Relaxed structures: Li6NiCl8

The amount of Zn in Li6NiCl8 was varied, by putting it in place of one Li atom in cells of 30 and 15 atoms. In each cell the atoms and the lattice relaxed.

Zn substituting for Li in Li6NiCl8 (Fm-3m), 8.33% Zn, spin-polarized, relaxed in PBE (GPAW):
{"group": "C2/m", "cell": {"a": 10.288, "b": 10.282, "c": 10.292, "beta": 90.1}, "sites": [["Cl", "4g", 0, 0.2486, 0], ["Cl", "4h", 0, 0.248, 0.5], ["Cl", "4i", 0.0039, 0, 0.236], ["Cl", "4i", 0.0054, 0.5, 0.7553], ["Cl", "4i", 0.2403, 0, 0.0033], ["Cl", "4i", 0.248, 0, 0.4922], ["Cl", "8j", 0.25, 0.232, 0.2483], ["Li", "2b", 0, 0.5, 0], ["Li", "2c", 0, 0, 0.5], ["Li", "2d", 0, 0.5, 0.5], ["Li", "4e", 0.25, 0.25, 0], ["Li", "4f", 0.25, 0.25, 0.5], ["Li", "8j", 0.0014, 0.2566, 0.2551], ["Ni", "4i", 0.248, 0.5, 0.7471], ["Zn", "2a", 0, 0, 0]]}

Zn substituting for Li in Li6NiCl8 (Fm-3m), 16.7% Zn, spin-polarized, relaxed in PBE (GPAW):
15
Lattice="-3.4999 -3.6061 4.741 -4.6825 4.7833 4.741 -8.1823 1.1772 0" pbc="T T T"
Cl -4.33 0.835 2.148
Li -6.352 -0.69 2.246
Cl -8.054 0.954 2.292
Li -6.159 2.596 2.431
Cl -5.804 -0.795 4.75
Cl -10.441 -0.492 4.75
Zn -11.894 1.312 4.75
Cl -10.615 3.177 4.75
Cl -6.596 3.259 4.75
Ni -4.779 4.741 4.75
Li -7.902 5.212 4.75
Li -14.341 3.774 7.07
Cl -8.054 0.954 7.209
Li -6.352 -0.69 7.254
Cl -12.512 2.013 7.352
